Monoclinic IrAg2Co3 from first principles

IrAg2Co3 was modelled from NiAg2Cu3 (P2/m; itself made from Cu by substitution) by replacing Ni by Ir, then replacing Cu by Co.

We optimised the atoms and lattice with plane-wave r2SCAN in our DFT code, keeping the symmetry. We then ran PBEsol+SOC (VASP) on the result. For comparison we relaxed it with PBEsol (our DFT code).

Computing times, on virtual CPUs of a shared AMD EPYC server
Method | k-points | One run
r2SCAN (our DFT code) | 8×14×6 | 1.8 min on 2 CPUs
PBEsol (our DFT code) | 8×14×6 | 1.9 min on 1 CPU
PBEsol+SOC (VASP) | 8×14×6 | not given
LAK (VASP) | 8×14×6 | not given
One run is the wall time to compute the 6-atom cell from scratch, at fixed geometry with those k-points, plus any analysis of its bands, orbitals and charges, which differs between methods.

r2SCAN tends to overstate a metal's moments. The density of states is a broadened average over interpolated bands, and can be 20% or more from the value at the Fermi level itself. Bulk IrAg2Co3 was computed with parallel spins. At its relaxed geometry under PBEsol, the lower of two antiparallel starts ends within 15 meV per magnetic atom, so the true order is left open.

The crystal is monoclinic (P2/m). Its primitive cell in extended XYZ format, in Å:
6
Lattice="4.489 0 0.3245 0 2.783 0 0.4552 0 6.7043" pbc="T T T"
Ir 0 0 0
Co 3.45 0 5.03
Co 2.245 1.391 0.162
Co 1.494 0 1.998
Ag 1.267 1.391 4.347
Ag 3.677 1.391 2.682

Property | Method and value
Formation energy (eV/atom) | r2SCAN gives 0.328, PBEsol gives 0.382
Spin moment per atom (μB) | r2SCAN gives 1.14, PBEsol gives 0.95, PBEsol+SOC gives 0.99
Volume per atom (Å³) | r2SCAN gives 13.89, PBEsol gives 13.26
Bulk modulus (GPa) | PBEsol gives 188
Density of states at E_F (states/eV per atom) | r2SCAN gives 0.71, PBEsol gives 1.22, PBEsol+SOC gives 1.34
Shear modulus (GPa) | PBEsol gives 63

It has no band gap in r2SCAN, and the states at the Fermi level are mainly Co d and Ir d.

At 0 K, r2SCAN finds no imaginary vibration at the zone centre, though the machine-learned potential SevenNet-l3i5 finds it unstable, with imaginary vibration at the zone centre (down to 37i cm⁻¹). In r2SCAN it is unstable against its elements.